Relaxed structures: BiSbTe3

In BiSbTe3, every Te atom was replaced by S or Se. Each began in the structure of BiSbTe3, and the atoms and the lattice relaxed within its symmetry.

BiSbS3 (Cm), relaxed in PBE+D3(BJ) (VASP):
{"group": "Cm", "cell": {"a": 6.85, "b": 11.858, "c": 9.368, "beta": 104.13}, "sites": [["Bi", "2a", 0.2664, 0, 0.7986], ["Bi", "4b", 0.0659, 0.3334, 0.1991], ["S", "2a", 0.1566, 0.5, 0.9975], ["S", "2a", 0.3613, 0.5, 0.6425], ["S", "2a", 0.4353, 0, 0.3596], ["S", "4b", 0.1706, 0.1668, 0.9977], ["S", "4b", 0.391, 0.1764, 0.6433], ["S", "4b", 0.4624, 0.3421, 0.3602], ["Sb", "2a", 0.0673, 0, 0.2025], ["Sb", "4b", 0.2666, 0.3333, 0.7996]]}
